Ti3Zr2SSe9 (P3m1)

This crystal was modelled from Hf3Zr2SSe9 (P3m1; itself made from HfSe2 by substitution) by replacing Hf by Ti.

Method
We optimised the atoms and lattice with plane-wave r2SCAN+D3(BJ) in VASP, keeping the symmetry. For comparison we relaxed it with rev-vdW-DF2 (VASP).

Computing times, on virtual CPUs of a shared AMD EPYC server
Method | k-points | One run
r2SCAN+D3(BJ) (VASP) | 9×9×1 | not given
r2SCAN+D3(BJ) (GPAW) | 9×9×1 | 8.6 min on 8 CPUs
rev-vdW-DF2 (VASP) | 9×9×1 | not given
One run is the wall time to compute the 15-atom cell from scratch, at fixed geometry with those k-points, plus any analysis of its bands, orbitals and charges, which differs between methods.

The formation energy's elemental references include the S8 molecule. The density of states is a broadened average over interpolated bands, and can be 20% or more from the value at the Fermi level itself.

Structure
The crystal is trigonal (P3m1). Its primitive cell in fractional coordinates:
a, b, c = 3.634, 3.634, 30.156 Å; α, β, γ = 90°, 90°, 120°
S 0.3333 0.6667 0.0465
Se 0.6667 0.3333 0.1443
Se 0.6667 0.3333 0.3519
Se 0.3333 0.6667 0.2526
Se 0.6667 0.3333 0.549
Se 0.3333 0.6667 0.4501
Se 0.6667 0.3333 0.7464
Se 0.3333 0.6667 0.6473
Se 0.6667 0.3333 0.9541
Se 0.3333 0.6667 0.8548
Zr 0 0 0.1984
Zr 0 0 0.8006
Ti 0 0 0.0047
Ti 0 0 0.401
Ti 0 0 0.5981

Properties
Method | Formation energy (eV/atom) | Volume per atom (Å³) | Density of states within 0.4 eV of E_F (states/eV per atom)
r2SCAN+D3(BJ) | −1.414 | 23.00 | 0.25
rev-vdW-DF2 | −1.246 | 22.53 | 0.36

It has no band gap in r2SCAN+D3(BJ), and the states at the Fermi level are mainly Ti d and Se p. MN12-L in the program VASP has no result, as it failed a test of convergence.